Relaxed structures: TiAuAl

Films of TiAuAl with (110) faces were cut to different thicknesses. Each has the bulk's composition, and bare surfaces. The in-plane lattice was held at the bulk's, and all atoms relaxed.

TiAuAl (I4mm), relaxed in PBEsol (Quantum ESPRESSO):
{"group": "I4mm", "cell": {"a": 2.929, "c": 11.105}, "sites": [["Al", "2a", 0, 0, 0.3379], ["Au", "2a", 0, 0, 0.678], ["Ti", "2a", 0, 0, 0.0012]]}

The (110) surface of TiAuAl (I4mm), 4.1 Å film, relaxed in r2SCAN (our DFT code):
6
Lattice="4.1594 0 0 -2.0797 5.6055 0 0 0 15.0728" pbc="T T F"
Au 0 2.038 6.442
Al 2.08 3.665 6.488
Ti 2.08 0.094 6.654
Ti 0 0.094 8.419
Au 2.08 2.038 8.631
Al 0 3.665 8.585

The (110) surface of TiAuAl (I4mm), 4.1 Å film, relaxed in PBEsol (Quantum ESPRESSO):
6
Lattice="4.1425 0 0 -2.0712 5.5525 0 0 0 15.0728" pbc="T T F"
Au 0 2.016 6.453
Al 2.071 3.636 6.473
Ti 2.071 0.091 6.664
Ti 0 0.091 8.409
Au 2.071 2.016 8.62
Al 0 3.636 8.599

The (110) surface of TiAuAl (I4mm), 6.2 Å film, relaxed in r2SCAN (our DFT code):
9
Lattice="4.1594 0 0 -2.0797 5.6055 0 0 0 17.1456" pbc="T T F"
Al 2.08 3.672 6.449
Au 0 2.028 6.5
Ti 2.08 0.125 6.615
Au 2.08 2.037 8.573
Al 0 3.767 8.573
Ti 2.08 5.545 8.573
Ti 2.08 0.125 10.53
Au 0 2.028 10.645
Al 2.08 3.672 10.696

The (110) surface of TiAuAl (I4mm), 6.2 Å film, relaxed in PBEsol (Quantum ESPRESSO):
9
Lattice="4.1425 0 0 -2.0712 5.5525 0 0 0 17.1456" pbc="T T F"
Al 2.071 3.646 6.438
Au 0 2 6.521
Ti 2.071 0.121 6.627
Au 2.071 2.018 8.573
Al 0 3.732 8.573
Ti 2.071 5.495 8.573
Ti 2.071 0.121 10.519
Au 0 2 10.625
Al 2.071 3.646 10.708

The (110) surface of TiAuAl (I4mm), 8.3 Å film, relaxed in r2SCAN (our DFT code):
12
Lattice="4.1594 0 0 -2.0797 5.6055 0 0 0 19.2184" pbc="T T F"
Au 0 2.027 6.484
Al 2.08 3.684 6.467
Ti 2.08 0.123 6.572
Al 0 3.776 8.53
Ti 2.08 5.577 8.537
Au 2.08 2.013 8.608
Au 0 2.013 10.61
Al 2.08 3.776 10.688
Ti 0 5.577 10.681
Ti 0 0.123 12.647
Au 2.08 2.027 12.734
Al 0 3.684 12.751

The (110) surface of TiAuAl (I4mm), 8.3 Å film, relaxed in PBEsol (Quantum ESPRESSO):
12
Lattice="4.1425 0 0 -2.0712 5.5525 0 0 0 19.2184" pbc="T T F"
Au 0 1.999 6.51
Al 2.071 3.652 6.466
Ti 2.071 0.122 6.586
Al 0 3.744 8.536
Ti 2.071 5.533 8.536
Au 2.071 1.987 8.615
Au 0 1.987 10.603
Al 2.071 3.744 10.683
Ti 0 5.533 10.683
Ti 0 0.122 12.633
Au 2.071 1.999 12.709
Al 0 3.652 12.753

The (110) surface of TiAuAl (I4mm), 10.4 Å film, relaxed in r2SCAN (our DFT code):
15
Lattice="4.1594 0 0 -2.0797 5.6055 0 0 0 21.2912" pbc="T T F"
Au 0 2.038 6.479
Al 2.08 3.679 6.457
Ti 2.08 0.129 6.571
Al 0 3.773 8.547
Ti 2.08 5.573 8.519
Au 2.08 2.027 8.606
Ti 2.08 0.004 10.646
Au 0 1.964 10.646
Al 2.08 3.789 10.646
Au 2.08 2.027 12.686
Al 0 3.773 12.744
Ti 2.08 5.573 12.773
Ti 2.08 0.129 14.72
Au 0 2.038 14.813
Al 2.08 3.679 14.835

The (110) surface of TiAuAl (I4mm), 10.4 Å film, relaxed in PBEsol (Quantum ESPRESSO):
15
Lattice="4.1425 0 0 -2.0712 5.5525 0 0 0 21.2912" pbc="T T F"
Au 0 2.011 6.509
Al 2.071 3.648 6.458
Ti 2.071 0.127 6.588
Ti 2.071 5.527 8.524
Au 2.071 1.999 8.618
Al 0 3.74 8.557
Ti 2.071 0.015 10.646
Au 0 1.938 10.646
Al 2.071 3.76 10.646
Au 2.071 1.999 12.674
Al 0 3.74 12.735
Ti 2.071 5.527 12.768
Ti 2.071 0.127 14.703
Au 0 2.011 14.782
Al 2.071 3.648 14.833
